Relaxed structures: Mg14CuMnO16

Biaxial strain was applied to Mg14CuMnO16 in the (001) plane. Positive strain is tensile. The atoms and the rest of the lattice relaxed, so that the only stress is the imposed one.

Mg14CuMnO16 (P4/mmm), spin-polarized, relaxed in PBEsol (VASP):
{"group": "P4/mmm", "cell": {"a": 8.464, "c": 4.197}, "sites": [["Cu", "1c", 0.5, 0.5, 0], ["Mg", "2f", 0, 0.5, 0], ["Mg", "4j", 0.2536, 0.2536, 0], ["Mg", "4m", 0, 0.2533, 0.5], ["Mg", "4o", 0.2525, 0.5, 0.5], ["Mn", "1a", 0, 0, 0], ["O", "1b", 0, 0, 0.5], ["O", "1d", 0.5, 0.5, 0.5], ["O", "2e", 0, 0.5, 0.5], ["O", "4k", 0.2495, 0.2495, 0.5], ["O", "4l", 0, 0.2484, 0], ["O", "4n", 0.2405, 0.5, 0]]}

Mg14CuMnO16 (P4/mmm), -0.8% biaxial strain in the (001) plane, spin-polarized, relaxed in PBEsol (VASP):
{"group": "P4/mmm", "cell": {"a": 8.401, "c": 4.22}, "sites": [["Cu", "1c", 0.5, 0.5, 0], ["Mg", "2f", 0, 0.5, 0], ["Mg", "4j", 0.2538, 0.2538, 0], ["Mg", "4m", 0, 0.253, 0.5], ["Mg", "4o", 0.2525, 0.5, 0.5], ["Mn", "1a", 0, 0, 0], ["O", "1b", 0, 0, 0.5], ["O", "1d", 0.5, 0.5, 0.5], ["O", "2e", 0, 0.5, 0.5], ["O", "4k", 0.2494, 0.2494, 0.5], ["O", "4l", 0, 0.2478, 0], ["O", "4n", 0.2402, 0.5, 0]]}

Mg14CuMnO16 (P4/mmm), -1.6% biaxial strain in the (001) plane, spin-polarized, relaxed in PBEsol (VASP):
{"group": "P4/mmm", "cell": {"a": 8.334, "c": 4.245}, "sites": [["Cu", "1c", 0.5, 0.5, 0], ["Mg", "2f", 0, 0.5, 0], ["Mg", "4j", 0.2539, 0.2539, 0], ["Mg", "4m", 0, 0.2529, 0.5], ["Mg", "4o", 0.2527, 0.5, 0.5], ["Mn", "1a", 0, 0, 0], ["O", "1b", 0, 0, 0.5], ["O", "1d", 0.5, 0.5, 0.5], ["O", "2e", 0, 0.5, 0.5], ["O", "4k", 0.2493, 0.2493, 0.5], ["O", "4l", 0, 0.2477, 0], ["O", "4n", 0.2404, 0.5, 0]]}

Mg14CuMnO16 (P4/mmm), -2.4% biaxial strain in the (001) plane, other dimensions held, spin-polarized, relaxed in PBEsol (VASP):
{"group": "P4/mmm", "cell": {"a": 8.266, "c": 4.195}, "sites": [["Cu", "1c", 0.5, 0.5, 0], ["Mg", "2f", 0, 0.5, 0], ["Mg", "4j", 0.2537, 0.2537, 0], ["Mg", "4m", 0, 0.2529, 0.5], ["Mg", "4o", 0.2525, 0.5, 0.5], ["Mn", "1a", 0, 0, 0], ["O", "1b", 0, 0, 0.5], ["O", "1d", 0.5, 0.5, 0.5], ["O", "2e", 0, 0.5, 0.5], ["O", "4k", 0.2493, 0.2493, 0.5], ["O", "4l", 0, 0.2487, 0], ["O", "4n", 0.2409, 0.5, 0]]}
